Relaxed structures: BaNCSCl

Films of BaNCSCl with (010) faces were cut to different thicknesses. Each has the bulk's composition, and bare surfaces. The in-plane lattice was held at the bulk's, and all atoms relaxed.

BaNCSCl (P21/m), relaxed in PBEsol (Quantum ESPRESSO):
{"group": "P2_1/m", "cell": {"a": 5.819, "b": 4.586, "c": 8.585, "beta": 99.01}, "sites": [["Ba", "2e", 0.2109, 0.25, 0.3012], ["C", "2e", 0.3921, 0.25, 0.8468], ["Cl", "2e", 0.2522, 0.75, 0.5517], ["N", "2e", 0.4191, 0.75, 0.1894], ["S", "2e", 0.1337, 0.25, 0.8972]]}

The (010) surface of BaNCSCl (P21/m), 4.6 Å film, relaxed in PBEsol (Quantum ESPRESSO):
10
Lattice="8.5839 -0.0056 0 -0.9076 5.7481 0 0 0 15.2847" pbc="T T F"
S 8.213 0.697 5.655
C 7.658 2.219 5.913
N 7.241 3.312 6.089
Cl 2.619 4.154 6.962
Ba 2.137 1.132 7.63
Ba 5.539 4.61 7.654
Cl 5.057 1.589 8.322
N 0.435 2.43 9.195
C 0.018 3.524 9.371
S -0.536 5.046 9.63

The (010) surface of BaNCSCl (P21/m), 6.9 Å film, relaxed in PBEsol (Quantum ESPRESSO):
15
Lattice="8.5839 -0.0056 0 -0.9076 5.7481 0 0 0 17.5693" pbc="T T F"
S 7.706 0.703 6.199
Cl 2.903 4.322 6.377
Ba 2.303 1.278 6.616
C 7.099 2.178 6.582
N 6.612 3.214 6.885
Cl 4.377 1.493 8.785
N 1.135 2.454 8.785
C 0.71 3.565 8.785
Ba 5.301 4.619 8.785
S 0.089 5.062 8.785
N 6.612 3.214 10.684
Ba 2.303 1.278 10.954
C 7.099 2.178 10.988
Cl 2.903 4.322 11.192
S 7.706 0.703 11.37

The (010) surface of BaNCSCl (P21/m), 9.1 Å film, relaxed in PBEsol (Quantum ESPRESSO):
20
Lattice="8.5839 -0.0056 0 -0.9076 5.7481 0 0 0 19.854" pbc="T T F"
S 7.743 0.537 6.142
Cl 2.884 4.196 6.408
C 7.213 2.045 6.51
Ba 2.271 1.144 6.787
N 6.795 3.116 6.792
Ba 5.27 4.513 8.521
Cl 4.453 1.424 8.791
N 1.243 2.386 8.962
C 0.794 3.485 8.975
S 0.145 4.974 9.028
S 7.531 0.768 10.826
C 6.883 2.257 10.879
N 6.433 3.357 10.892
Cl 3.224 4.318 11.063
Ba 2.407 1.229 11.333
N 0.881 2.627 13.062
Ba 5.406 4.599 13.067
C 0.463 3.698 13.344
Cl 4.792 1.546 13.446
S -0.067 5.206 13.712

The (010) surface of BaNCSCl (P21/m), 11.4 Å film, relaxed in PBEsol (Quantum ESPRESSO):
25
Lattice="8.5839 -0.0056 0 -0.9076 5.7481 0 0 0 22.1386" pbc="T T F"
S 7.705 0.638 6.165
Cl 2.884 4.265 6.406
C 7.175 2.145 6.536
Ba 2.26 1.208 6.69
N 6.75 3.211 6.826
Ba 5.289 4.582 8.648
Cl 4.463 1.487 8.704
N 1.171 2.448 8.843
C 0.719 3.546 8.884
S 0.073 5.035 8.954
S 7.483 0.816 11.069
Ba 2.448 1.292 11.069
C 6.811 2.302 11.069
N 6.325 3.386 11.069
Cl 3.198 4.371 11.069
S 0.073 5.035 13.185
N 1.171 2.448 13.296
C 0.719 3.546 13.255
Cl 4.463 1.487 13.435
Ba 5.289 4.582 13.491
N 6.75 3.211 15.313
Ba 2.26 1.208 15.448
C 7.175 2.145 15.602
Cl 2.884 4.265 15.733
S 7.705 0.638 15.973
